Relaxed structures: Sr2MgGa7

One point defect at a time was put into Sr2MgGa7: Ga vacancy (site 2 of 5); Ga vacancy (site 4 of 5). The perfect cell has 30 atoms. Its lattice was held, and the atoms relaxed.

Sr2MgGa7 (P-4m2), relaxed in r2SCAN:
{"group": "P-4m2", "cell": {"a": 4.401, "c": 11.054}, "sites": [["Ga", "1b", 0.5, 0.5, 0], ["Ga", "1c", 0.5, 0.5, 0.5], ["Ga", "1d", 0, 0, 0.5], ["Ga", "2g", 0, 0.5, 0.6305], ["Ga", "2g", 0, 0.5, 0.8588], ["Mg", "1a", 0, 0, 0], ["Sr", "2g", 0, 0.5, 0.2601]]}

Sr2MgGa7 (started in P-4m2), relaxed in PBEsol (doubtful: it relaxed to a cell whose proportions differ from the given one's by over 8%):
{"group": "C222", "cell": {"a": 6.18, "b": 6.181, "c": 11.002}, "sites": [["Ga", "2b", 0, 0.5, 0], ["Ga", "2c", 0, 0.5, 0.5], ["Ga", "2d", 0, 0, 0.5], ["Ga", "4k", 0.25, 0.25, 0.1419], ["Ga", "4k", 0.25, 0.25, 0.3694], ["Mg", "2a", 0, 0, 0], ["Sr", "4k", 0.25, 0.25, 0.7395]]}

A neutral Ga vacancy (site 2 of 5) in Sr2MgGa7 (P-4m2), 30-atom cell, relaxed in r2SCAN:
{"group": "C222", "cell": {"a": 6.225, "b": 18.674, "c": 11.054}, "sites": [["Ga", "2a", 0, 0, 0], ["Ga", "2c", 0, 0.5, 0.5], ["Ga", "4g", 0, 0.3331, 0], ["Ga", "4h", 0, 0.163, 0.5], ["Ga", "4h", 0, 0.332, 0.5], ["Ga", "4k", 0.25, 0.25, 0.1415], ["Ga", "4k", 0.25, 0.25, 0.371], ["Ga", "8l", 0.245, 0.416, 0.6257], ["Ga", "8l", 0.2488, 0.4167, 0.856], ["Mg", "2b", 0, 0.5, 0], ["Mg", "4g", 0, 0.1657, 0], ["Sr", "4k", 0.25, 0.25, 0.7396], ["Sr", "8l", 0.2479, 0.083, 0.2636]]}

A neutral Ga vacancy (site 2 of 5) in Sr2MgGa7 (P-4m2), 30-atom cell, relaxed in PBEsol (doubtful: it relaxed to a cell whose proportions differ from the given one's by over 8%):
{"group": "C222", "cell": {"a": 6.18, "b": 18.544, "c": 11.002}, "sites": [["Ga", "2a", 0, 0, 0], ["Ga", "2c", 0, 0.5, 0.5], ["Ga", "4g", 0, 0.3333, 0], ["Ga", "4h", 0, 0.1637, 0.5], ["Ga", "4h", 0, 0.3338, 0.5], ["Ga", "4k", 0.25, 0.25, 0.142], ["Ga", "4k", 0.25, 0.25, 0.3713], ["Ga", "8l", 0.246, 0.0811, 0.6247], ["Ga", "8l", 0.2499, 0.083, 0.8548], ["Mg", "2b", 0, 0.5, 0], ["Mg", "4g", 0, 0.1656, 0], ["Sr", "4k", 0.25, 0.25, 0.7386], ["Sr", "8l", 0.2497, 0.4164, 0.2625]]}

A neutral Ga vacancy (site 4 of 5) in Sr2MgGa7 (P-4m2), 30-atom cell, relaxed in r2SCAN:
29
Lattice="4.4014 -4.4014 0 -4.4014 -8.8028 0 0 0 -11.0537" pbc="T T T"
Ga -2.182 -11.007 -11.046
Ga -2.219 -6.599 -11.046
Ga -2.201 -8.803 -9.487
Ga -2.192 -4.397 -9.494
Ga 2.192 -4.406 -9.494
Sr 0 -11.004 -8.257
Sr -0.016 -6.617 -8.181
Sr 0.016 -2.186 -8.181
Ga 2.185 -8.814 -6.962
Ga 2.216 -4.39 -6.962
Ga -2.201 -8.803 -6.931
Ga -2.037 -11.01 -5.454
Ga -2.365 -6.595 -5.454
Ga 2.201 -6.602 -5.546
Ga 0 -4.401 -5.543
Ga -0.008 -13.034 -5.445
Ga 0.008 -8.973 -5.445
Ga -0.057 -6.662 -4.133
Ga 0.057 -2.141 -4.133
Sr -2.201 -8.803 -2.875
Sr 2.197 -8.808 -2.891
Sr 2.205 -4.397 -2.891
Ga 0 -11.004 -1.646
Ga -0.006 -6.603 -1.565
Ga 0.006 -2.2 -1.565
Mg 0.002 -13.182 -0.017
Mg -0.002 -8.825 -0.017
Ga 2.201 -6.602 -0.003
Mg 0 -4.401 -0.004

A neutral Ga vacancy (site 4 of 5) in Sr2MgGa7 (P-4m2), 30-atom cell, relaxed in PBEsol (doubtful: it relaxed to a cell whose proportions differ from the given one's by over 8%):
29
Lattice="4.3702 -4.3702 0 -4.3711 -8.7413 0 0 0 -11.0022" pbc="T T T"
Ga 2.185 -6.556 -10.999
Ga -2.186 -8.741 -9.443
Ga -2.184 -4.371 -9.443
Ga 2.184 -4.37 -9.443
Sr -0.001 -10.926 -8.209
Sr -0.015 -6.572 -8.137
Sr 0.015 -2.169 -8.137
Ga 2.163 -8.761 -6.924
Ga -2.186 -8.741 -6.895
Ga 2.207 -4.35 -6.924
Ga 2.185 -6.556 -5.52
Ga 0 -4.371 -5.517
Ga -0.004 -12.922 -5.389
Ga -2.001 -10.928 -5.396
Ga 0.002 -8.931 -5.389
Ga -2.371 -6.555 -5.396
Ga -0.058 -6.616 -4.113
Ga 0.057 -2.125 -4.113
Sr -2.186 -8.741 -2.855
Sr -2.17 -4.357 -2.876
Sr 2.169 -4.384 -2.876
Ga -0.001 -10.926 -1.755
Ga -0.005 -6.564 -1.562
Ga 0.004 -2.177 -1.562
Mg 0 -13.058 -0.035
Ga -2.164 -10.926 -0.013
Mg -0.001 -8.794 -0.035
Ga -2.208 -6.556 -0.013
Mg 0 -4.371 0.001
